Relaxed structures: MgCoO2

Biaxial strain was applied to MgCoO2 in the (001) plane. Positive strain is tensile. Indices refer to the conventional cell of the ordered crystal (Pmc21). On the hexagonal axes of the simpler crystal in which Mg and Co aren't told apart, (001) is of the type {0001}. The atoms and the rest of the lattice relaxed, so that the only stress is the imposed one.

MgCoO2 (Pmc21), spin-polarized, relaxed in PBEsol (VASP):
{"group": "Pmc2_1", "cell": {"a": 3.237, "b": 5.552, "c": 5.144}, "sites": [["Co", "2a", 0, 0.3349, 0.9994], ["Mg", "2b", 0.5, 0.1718, 0.499], ["O", "2a", 0, 0.3335, 0.3773], ["O", "2b", 0.5, 0.1686, 0.8849]]}

MgCoO2 (Pmc21), -0.75% biaxial strain in the (001) plane, spin-polarized, relaxed in PBEsol (VASP):
{"group": "Pmc2_1", "cell": {"a": 3.213, "b": 5.51, "c": 5.189}, "sites": [["Co", "2a", 0, 0.3345, 0.0014], ["Mg", "2b", 0.5, 0.1718, 0.5009], ["O", "2a", 0, 0.3336, 0.3754], ["O", "2b", 0.5, 0.1686, 0.8828]]}

MgCoO2 (Pmc21), -1.5% biaxial strain in the (001) plane, spin-polarized, relaxed in PBEsol (VASP):
{"group": "Pmc2_1", "cell": {"a": 3.188, "b": 5.468, "c": 5.232}, "sites": [["Co", "2a", 0, 0.3338, 0.0035], ["Mg", "2b", 0.5, 0.1721, 0.5027], ["O", "2a", 0, 0.3339, 0.3736], ["O", "2b", 0.5, 0.1684, 0.8808]]}

MgCoO2 (Pmc21), -2.25% biaxial strain in the (001) plane, spin-polarized, relaxed in PBEsol (VASP):
{"group": "Pmc2_1", "cell": {"a": 3.164, "b": 5.427, "c": 5.272}, "sites": [["Co", "2a", 0, 0.3334, 0.0055], ["Mg", "2b", 0.5, 0.1723, 0.5044], ["O", "2a", 0, 0.3341, 0.3719], ["O", "2b", 0.5, 0.1684, 0.8789]]}

MgCoO2 (Pmc21), -2.25% biaxial strain in the (001) plane, other dimensions held, spin-polarized, relaxed in PBEsol (VASP):
{"group": "Pmc2_1", "cell": {"a": 3.164, "b": 5.427, "c": 5.144}, "sites": [["Co", "2a", 0, 0.3354, 0.002], ["Mg", "2b", 0.5, 0.1712, 0.5022], ["O", "2a", 0, 0.3322, 0.3744], ["O", "2b", 0.5, 0.1688, 0.8819]]}
